Relaxed structures: TiAu

In TiAu, one Ti atom in 16 was replaced by Al, Ni or Zn. All runs used one cell of 32 atoms, in which the atoms and the lattice relaxed.

Al substituting for Ti in TiAu (P4/nmm), 1 in 16, relaxed in r2SCAN:
{"group": "I4mm", "cell": {"a": 9.389, "c": 12.185}, "sites": [["Al", "2a", 0, 0, 0.9413], ["Au", "2a", 0, 0, 0.1975], ["Au", "2a", 0, 0, 0.6937], ["Au", "4b", 0, 0.5, 0.1936], ["Au", "8c", 0.2496, 0.2496, 0.1949], ["Au", "8d", 0, 0.2475, 0.0542], ["Au", "8d", 0, 0.25, 0.5555], ["Ti", "2a", 0, 0, 0.4439], ["Ti", "4b", 0, 0.5, 0.4424], ["Ti", "8c", 0.2491, 0.2491, 0.9435], ["Ti", "8d", 0, 0.2502, 0.8072], ["Ti", "8d", 0, 0.2504, 0.3074]]}

Al substituting for Ti in TiAu (P4/nmm), 1 in 16, relaxed in PBEsol:
{"group": "I4mm", "cell": {"a": 9.335, "c": 12.039}, "sites": [["Al", "2a", 0, 0, 0.9415], ["Au", "2a", 0, 0, 0.1973], ["Au", "2a", 0, 0, 0.6936], ["Au", "4b", 0, 0.5, 0.1933], ["Au", "8c", 0.2497, 0.2497, 0.1946], ["Au", "8d", 0, 0.248, 0.0547], ["Au", "8d", 0, 0.2499, 0.5559], ["Ti", "2a", 0, 0, 0.4437], ["Ti", "4b", 0, 0.5, 0.4421], ["Ti", "8c", 0.2493, 0.2493, 0.9432], ["Ti", "8d", 0, 0.2503, 0.3076], ["Ti", "8d", 0, 0.2506, 0.8073]]}

Al substituting for Ti in TiAu (P4/nmm), 1 in 16, relaxed in r2SCAN+rVV10:
{"group": "I4mm", "cell": {"a": 9.354, "c": 12.134}, "sites": [["Al", "2a", 0, 0, 0.9414], ["Au", "2a", 0, 0, 0.1972], ["Au", "2a", 0, 0, 0.6933], ["Au", "4b", 0, 0.5, 0.1932], ["Au", "8c", 0.2497, 0.2497, 0.1946], ["Au", "8d", 0, 0.2475, 0.0546], ["Au", "8d", 0, 0.25, 0.5558], ["Ti", "2a", 0, 0, 0.4439], ["Ti", "4b", 0, 0.5, 0.4425], ["Ti", "8c", 0.2491, 0.2491, 0.9436], ["Ti", "8d", 0, 0.2501, 0.8072], ["Ti", "8d", 0, 0.2504, 0.3074]]}

Al substituting for Ti in TiAu (P4/nmm), 1 in 16, relaxed in HSE06:
{"group": "I4mm", "cell": {"a": 9.294, "c": 12.35}, "sites": [["Al", "2a", 0, 0, 0.9396], ["Au", "2a", 0, 0, 0.1972], ["Au", "2a", 0, 0, 0.693], ["Au", "4b", 0, 0.5, 0.1932], ["Au", "8c", 0.2499, 0.2499, 0.1946], ["Au", "8d", 0, 0.2474, 0.0548], ["Au", "8d", 0, 0.2502, 0.5559], ["Ti", "2a", 0, 0, 0.4431], ["Ti", "4b", 0, 0.5, 0.4411], ["Ti", "8c", 0.2491, 0.2491, 0.9424], ["Ti", "8d", 0, 0.2499, 0.8084], ["Ti", "8d", 0, 0.2502, 0.3085]]}

Ni substituting for Ti in TiAu (P4/nmm), 1 in 16, relaxed in r2SCAN:
{"group": "I4mm", "cell": {"a": 9.392, "c": 12.116}, "sites": [["Au", "2a", 0, 0, 0.2004], ["Au", "2a", 0, 0, 0.6919], ["Au", "4b", 0, 0.5, 0.1938], ["Au", "8c", 0.2493, 0.2493, 0.1959], ["Au", "8d", 0, 0.2381, 0.0506], ["Au", "8d", 0, 0.2503, 0.5583], ["Ni", "2a", 0, 0, 0.9083], ["Ti", "2a", 0, 0, 0.4449], ["Ti", "4b", 0, 0.5, 0.4454], ["Ti", "8c", 0.2469, 0.2469, 0.446], ["Ti", "8d", 0, 0.2486, 0.8098], ["Ti", "8d", 0, 0.2513, 0.3084]]}

Ni substituting for Ti in TiAu (P4/nmm), 1 in 16, relaxed in PBEsol:
{"group": "I4mm", "cell": {"a": 9.334, "c": 11.969}, "sites": [["Au", "2a", 0, 0, 0.2], ["Au", "2a", 0, 0, 0.6925], ["Au", "4b", 0, 0.5, 0.193], ["Au", "8c", 0.2494, 0.2494, 0.1954], ["Au", "8d", 0, 0.2386, 0.0513], ["Au", "8d", 0, 0.2498, 0.5583], ["Ni", "2a", 0, 0, 0.9108], ["Ti", "2a", 0, 0, 0.4443], ["Ti", "4b", 0, 0.5, 0.445], ["Ti", "8c", 0.2471, 0.2471, 0.4454], ["Ti", "8d", 0, 0.2485, 0.8103], ["Ti", "8d", 0, 0.2515, 0.3083]]}

Ni substituting for Ti in TiAu (P4/nmm), 1 in 16, relaxed in r2SCAN+rVV10:
{"group": "I4mm", "cell": {"a": 9.354, "c": 12.064}, "sites": [["Au", "2a", 0, 0, 0.2], ["Au", "2a", 0, 0, 0.692], ["Au", "4b", 0, 0.5, 0.1932], ["Au", "8c", 0.2494, 0.2494, 0.1956], ["Au", "8d", 0, 0.2381, 0.0511], ["Au", "8d", 0, 0.2501, 0.5585], ["Ni", "2a", 0, 0, 0.9092], ["Ti", "2a", 0, 0, 0.4447], ["Ti", "4b", 0, 0.5, 0.4454], ["Ti", "8c", 0.247, 0.247, 0.446], ["Ti", "8d", 0, 0.2487, 0.8098], ["Ti", "8d", 0, 0.2514, 0.3082]]}

Ni substituting for Ti in TiAu (P4/nmm), 1 in 16, relaxed in HSE06:
{"group": "I4mm", "cell": {"a": 9.307, "c": 12.254}, "sites": [["Au", "2a", 0, 0, 0.1993], ["Au", "2a", 0, 0, 0.6926], ["Au", "4b", 0, 0.5, 0.1931], ["Au", "8c", 0.2495, 0.2495, 0.1955], ["Au", "8d", 0, 0.2386, 0.0508], ["Au", "8d", 0, 0.2502, 0.559], ["Ni", "2a", 0, 0, 0.9065], ["Ti", "2a", 0, 0, 0.444], ["Ti", "4b", 0, 0.5, 0.444], ["Ti", "8c", 0.2457, 0.2457, 0.4457], ["Ti", "8d", 0, 0.25, 0.8105], ["Ti", "8d", 0, 0.2506, 0.3093]]}

Zn substituting for Ti in TiAu (P4/nmm), 1 in 16, relaxed in r2SCAN:
{"group": "I4mm", "cell": {"a": 9.411, "c": 12.137}, "sites": [["Au", "2a", 0, 0, 0.1977], ["Au", "2a", 0, 0, 0.6955], ["Au", "4b", 0, 0.5, 0.1933], ["Au", "8c", 0.2492, 0.2492, 0.1951], ["Au", "8d", 0, 0.2465, 0.0529], ["Au", "8d", 0, 0.2495, 0.5567], ["Ti", "2a", 0, 0, 0.4447], ["Ti", "4b", 0, 0.5, 0.4432], ["Ti", "8c", 0.2494, 0.2494, 0.4444], ["Ti", "8d", 0, 0.2501, 0.3074], ["Ti", "8d", 0, 0.2516, 0.8074], ["Zn", "2a", 0, 0, 0.9337]]}

Zn substituting for Ti in TiAu (P4/nmm), 1 in 16, relaxed in PBEsol:
{"group": "I4mm", "cell": {"a": 9.354, "c": 11.988}, "sites": [["Au", "2a", 0, 0, 0.1974], ["Au", "2a", 0, 0, 0.6955], ["Au", "4b", 0, 0.5, 0.1927], ["Au", "8c", 0.2493, 0.2493, 0.1948], ["Au", "8d", 0, 0.2467, 0.0534], ["Au", "8d", 0, 0.2493, 0.5569], ["Ti", "2a", 0, 0, 0.4443], ["Ti", "4b", 0, 0.5, 0.4429], ["Ti", "8c", 0.2492, 0.2492, 0.444], ["Ti", "8d", 0, 0.2501, 0.3075], ["Ti", "8d", 0, 0.252, 0.8077], ["Zn", "2a", 0, 0, 0.9343]]}

Zn substituting for Ti in TiAu (P4/nmm), 1 in 16, relaxed in r2SCAN+rVV10:
{"group": "I4mm", "cell": {"a": 9.373, "c": 12.086}, "sites": [["Au", "2a", 0, 0, 0.1974], ["Au", "2a", 0, 0, 0.6952], ["Au", "4b", 0, 0.5, 0.1928], ["Au", "8c", 0.2492, 0.2492, 0.1948], ["Au", "8d", 0, 0.2463, 0.0533], ["Au", "8d", 0, 0.2495, 0.5569], ["Ti", "2a", 0, 0, 0.4447], ["Ti", "4b", 0, 0.5, 0.4432], ["Ti", "8c", 0.2494, 0.2494, 0.4444], ["Ti", "8d", 0, 0.2501, 0.3073], ["Ti", "8d", 0, 0.2514, 0.8074], ["Zn", "2a", 0, 0, 0.934]]}

Zn substituting for Ti in TiAu (P4/nmm), 1 in 16, relaxed in HSE06:
{"group": "I4mm", "cell": {"a": 9.325, "c": 12.284}, "sites": [["Au", "2a", 0, 0, 0.1967], ["Au", "2a", 0, 0, 0.6956], ["Au", "4b", 0, 0.5, 0.1928], ["Au", "8c", 0.2494, 0.2494, 0.1947], ["Au", "8d", 0, 0.2474, 0.0535], ["Au", "8d", 0, 0.2493, 0.557], ["Ti", "2a", 0, 0, 0.4437], ["Ti", "4b", 0, 0.5, 0.4419], ["Ti", "8c", 0.249, 0.249, 0.4435], ["Ti", "8d", 0, 0.2497, 0.3082], ["Ti", "8d", 0, 0.2521, 0.8083], ["Zn", "2a", 0, 0, 0.9337]]}
